Orthorhombic Dy2MnS5 from first principles

The starting structure is that of La2SnS5 (Pbam), with La replaced by Dy, and Sn replaced by Mn.

VASP relaxed the atoms and the lattice in PBE, with PBE PAW potentials (S, Mn_pv, Dy_3), a 520 eV cutoff, Gaussian smearing of 0.05 eV and 3×2×6 k-points along the computed cell's own vectors. The spins are collinear and spin–orbit coupling is left out, so no moment has an orbital part. An atom's moment is the part within a sphere round it, so the atoms' moments needn't add up to the cell's. In a test, such moments on V to Ni lay typically 0.2 to 0.4 μB from measured ordered moments. In a test, a search of spin orders like the one below ended with antiparallel spins for three in four known antiferromagnets, and with parallel ones for seven in eight ferromagnets.

Computing times, on virtual CPUs of a shared Intel Xeon server
Method | k-points | Work | Runs | Total CPU time
PBE (VASP) | 3×2×6 | 1 cell of 16 atoms, relaxed | 6 | 57 min
A total includes any relaxation, mostly from another method's geometry, and further runs for band edges, spin states, other properties or references, whose cells and meshes can differ.

The 4f electrons of Dy are frozen in the core, as in Dy³⁺, so no computed moment includes theirs. By Hund's rules the free ion has 10 μB, from spin and orbit together, and a crystal's field can lower that. The PBE formation energy is against the pure elements, each relaxed by the same method. It includes the fitted corrections of Wang et al. (2021) that the Materials Project uses: −0.503 eV for each S. In a test on known compounds, such values lay typically 0.05 eV per atom from measured enthalpies, and over 0.18 in one case of ten. It doesn't show whether the crystal is stable against other compounds.

The crystal is orthorhombic (Pbam). Its 16-atom cell in extended XYZ format, in Å:
16
Lattice="7.7776 0 0 0 10.5868 0 0 0 3.7202" pbc="T T T"
S 5.25 4.673 1.86
S 2.528 5.913 1.86
S 1.361 0.62 1.86
S 6.417 9.967 1.86
S 6.82 2.145 0
S 0.957 8.441 0
S 3.889 0 0
S 0 5.293 0
S 4.846 7.439 0
S 2.932 3.148 0
Mn 3.889 5.293 0
Mn 0 0 0
Dy 4.677 1.814 1.86
Dy 3.101 8.773 1.86
Dy 0.788 3.48 1.86
Dy 6.989 7.107 1.86

Spin moments in μB, without the 4f electrons of Dy, in the same order of atoms:
PBE: −0.06 −0.06 0.06 0.06 0.02 0.02 0.03 −0.03 −0.02 −0.02 3.00 −3.00 0.00 0.00 0.00 0.00

Net spin moment of the 16-atom cell, without the 4f electrons of Dy: PBE gives 0.00 μB
Formation energy: PBE gives −1.761 eV/atom
Volume: PBE gives 19.14 Å³ per atom

In PBE the state given has antiparallel spins that cancel, and no gap or one of under 0.1 eV. Its spins started with sizes of 5 μB on Mn. The crystal was first relaxed from a start with parallel spins, and one other pattern of signs was then tried at that geometry. That lay 3 meV per atom of Mn below the first state, so it was relaxed in its turn and is the one given. The first had parallel spins, with a net moment of 5.94 μB for this cell. So small a difference leaves the true order open. The relaxation kept the symmetry of the atoms and their starting spins. Any distortions of under 0.02 Å were then averaged out.